Relaxed structures: Sb3Te2

One point defect at a time was put into Sb3Te2: Sb vacancy (6-fold site); Te vacancy; Sb-on-Te antisite. The perfect cell has 65 atoms. Its lattice was held, and the atoms relaxed.

A neutral Sb vacancy (6-fold site) in Sb3Te2 (R-3m), 65-atom cell, relaxed in r2SCAN:
{"group": "R-3", "cell": {"a": 15.233, "c": 31.418}, "sites": [["Sb", "6c", 0, 0, 0.1953], ["Sb", "18f", 0.0201, 0.435, 0.4722], ["Sb", "18f", 0.0258, 0.4363, 0.8583], ["Sb", "18f", 0.0345, 0.4425, 0.6671], ["Sb", "18f", 0.0479, 0.8689, 0.1445], ["Sb", "18f", 0.0508, 0.8708, 0.3327], ["Sb", "18f", 0.0519, 0.8725, 0.5253], ["Te", "6c", 0, 0, 0.3919], ["Te", "18f", 0.0222, 0.4354, 0.2747], ["Te", "18f", 0.0258, 0.4369, 0.0588], ["Te", "18f", 0.0496, 0.8754, 0.942], ["Te", "18f", 0.0506, 0.8708, 0.7255]]}

A neutral Sb vacancy (6-fold site) in Sb3Te2 (R-3m), 65-atom cell, relaxed in PBEsol:
{"group": "R-3", "cell": {"a": 15.183, "c": 29.628}, "sites": [["Sb", "6c", 0, 0, 0.195], ["Sb", "18f", 0.0193, 0.5851, 0.4701], ["Sb", "18f", 0.0266, 0.5891, 0.8603], ["Sb", "18f", 0.0329, 0.5907, 0.6668], ["Sb", "18f", 0.0481, 0.1798, 0.1406], ["Sb", "18f", 0.0514, 0.1802, 0.333], ["Sb", "18f", 0.0524, 0.1797, 0.5273], ["Te", "6c", 0, 0, 0.3958], ["Te", "18f", 0.0237, 0.5891, 0.2708], ["Te", "18f", 0.026, 0.5909, 0.0622], ["Te", "18f", 0.0475, 0.1718, 0.9375], ["Te", "18f", 0.0514, 0.1804, 0.7292]]}

A neutral Te vacancy in Sb3Te2 (R-3m), 65-atom cell, relaxed in r2SCAN:
{"group": "R3", "cell": {"a": 15.233, "c": 31.418}, "sites": [["Sb", "3a", 0, 0, 0.2715], ["Sb", "3a", 0, 0, 0.4632], ["Sb", "3a", 0, 0, 0.6525], ["Sb", "9b", 0.0245, 0.4362, 0.3189], ["Sb", "9b", 0.0269, 0.4386, 0.9372], ["Sb", "9b", 0.0278, 0.4378, 0.1263], ["Sb", "9b", 0.0478, 0.8695, 0.7922], ["Sb", "9b", 0.0503, 0.8735, 0.9856], ["Sb", "9b", 0.0509, 0.8709, 0.6026], ["Sb", "9b", 0.1024, 0.7436, 0.1278], ["Sb", "9b", 0.1025, 0.744, 0.9381], ["Sb", "9b", 0.1027, 0.7424, 0.3212], ["Sb", "9b", 0.1797, 0.0528, 0.9348], ["Sb", "9b", 0.1802, 0.051, 0.3213], ["Sb", "9b", 0.1816, 0.051, 0.1333], ["Te", "3a", 0, 0, 0.8522], ["Te", "9b", 0.0203, 0.4358, 0.518], ["Te", "9b", 0.0283, 0.4384, 0.7372], ["Te", "9b", 0.0497, 0.8706, 0.4031], ["Te", "9b", 0.0535, 0.8702, 0.1904], ["Te", "9b", 0.1055, 0.7447, 0.5195], ["Te", "9b", 0.1057, 0.7443, 0.7363], ["Te", "9b", 0.1799, 0.0507, 0.7346], ["Te", "9b", 0.1804, 0.051, 0.5199]]}

A neutral Te vacancy in Sb3Te2 (R-3m), 65-atom cell, relaxed in PBEsol:
{"group": "R3", "cell": {"a": 15.183, "c": 29.628}, "sites": [["Sb", "3a", 0, 0, 0.3454], ["Sb", "3a", 0, 0, 0.5376], ["Sb", "3a", 0, 0, 0.7311], ["Sb", "9b", 0.021, 0.5873, 0.3968], ["Sb", "9b", 0.0254, 0.5896, 0.2055], ["Sb", "9b", 0.0266, 0.5915, 0.0104], ["Sb", "9b", 0.0496, 0.1787, 0.8686], ["Sb", "9b", 0.0506, 0.1794, 0.0674], ["Sb", "9b", 0.0517, 0.1809, 0.6772], ["Sb", "9b", 0.1019, 0.3574, 0.0122], ["Sb", "9b", 0.1034, 0.3604, 0.2065], ["Sb", "9b", 0.1055, 0.3601, 0.3983], ["Sb", "9b", 0.1734, 0.126, 0.0114], ["Sb", "9b", 0.1789, 0.1298, 0.207], ["Sb", "9b", 0.1803, 0.1285, 0.3993], ["Te", "3a", 0, 0, 0.1441], ["Te", "9b", 0.0267, 0.5885, 0.8099], ["Te", "9b", 0.0271, 0.5882, 0.6005], ["Te", "9b", 0.0503, 0.1793, 0.2682], ["Te", "9b", 0.051, 0.1797, 0.4764], ["Te", "9b", 0.101, 0.352, 0.812], ["Te", "9b", 0.1045, 0.3606, 0.6004], ["Te", "9b", 0.1795, 0.1288, 0.6007], ["Te", "9b", 0.1817, 0.1293, 0.8073]]}

A neutral Sb-on-Te antisite in Sb3Te2 (R-3m), 65-atom cell, relaxed in r2SCAN:
{"group": "R3", "cell": {"a": 15.233, "c": 31.418}, "sites": [["Sb", "3a", 0, 0, 0.0676], ["Sb", "3a", 0, 0, 0.2696], ["Sb", "3a", 0, 0, 0.461], ["Sb", "3a", 0, 0, 0.6535], ["Sb", "9b", 0.0255, 0.4361, 0.1284], ["Sb", "9b", 0.0255, 0.4353, 0.32], ["Sb", "9b", 0.026, 0.4366, 0.9361], ["Sb", "9b", 0.05, 0.873, 0.9867], ["Sb", "9b", 0.0516, 0.8722, 0.6034], ["Sb", "9b", 0.0517, 0.8723, 0.795], ["Sb", "9b", 0.1026, 0.7439, 0.3199], ["Sb", "9b", 0.1026, 0.7439, 0.9366], ["Sb", "9b", 0.1027, 0.7439, 0.1296], ["Sb", "9b", 0.1778, 0.0508, 0.1258], ["Sb", "9b", 0.1792, 0.0511, 0.3199], ["Sb", "9b", 0.1801, 0.0504, 0.9357], ["Te", "3a", 0, 0, 0.8537], ["Te", "9b", 0.0262, 0.4361, 0.5206], ["Te", "9b", 0.0262, 0.4368, 0.7364], ["Te", "9b", 0.0506, 0.8715, 0.1871], ["Te", "9b", 0.0512, 0.8712, 0.403], ["Te", "9b", 0.1031, 0.7442, 0.5206], ["Te", "9b", 0.1035, 0.7439, 0.7364], ["Te", "9b", 0.1791, 0.0515, 0.5206], ["Te", "9b", 0.1798, 0.0514, 0.7366]]}

A neutral Sb-on-Te antisite in Sb3Te2 (R-3m), 65-atom cell, relaxed in PBEsol:
{"group": "R3", "cell": {"a": 15.183, "c": 29.628}, "sites": [["Sb", "3a", 0, 0, 0.3444], ["Sb", "3a", 0, 0, 0.5384], ["Sb", "3a", 0, 0, 0.7325], ["Sb", "3a", 0, 0, 0.9375], ["Sb", "9b", 0.0251, 0.5893, 0.0113], ["Sb", "9b", 0.0255, 0.5893, 0.2047], ["Sb", "9b", 0.0269, 0.5904, 0.3992], ["Sb", "9b", 0.0506, 0.1803, 0.066], ["Sb", "9b", 0.0511, 0.178, 0.8739], ["Sb", "9b", 0.0513, 0.1791, 0.6779], ["Sb", "9b", 0.1024, 0.3594, 0.0112], ["Sb", "9b", 0.1031, 0.3587, 0.205], ["Sb", "9b", 0.1035, 0.3596, 0.3992], ["Sb", "9b", 0.1773, 0.127, 0.0105], ["Sb", "9b", 0.1792, 0.1278, 0.2048], ["Sb", "9b", 0.1793, 0.128, 0.3987], ["Te", "3a", 0, 0, 0.1424], ["Te", "9b", 0.0256, 0.5897, 0.8092], ["Te", "9b", 0.0259, 0.5892, 0.6008], ["Te", "9b", 0.0515, 0.1793, 0.4759], ["Te", "9b", 0.0515, 0.1794, 0.2671], ["Te", "9b", 0.1025, 0.3596, 0.809], ["Te", "9b", 0.1026, 0.359, 0.6009], ["Te", "9b", 0.1793, 0.1288, 0.809], ["Te", "9b", 0.1799, 0.1289, 0.6007]]}
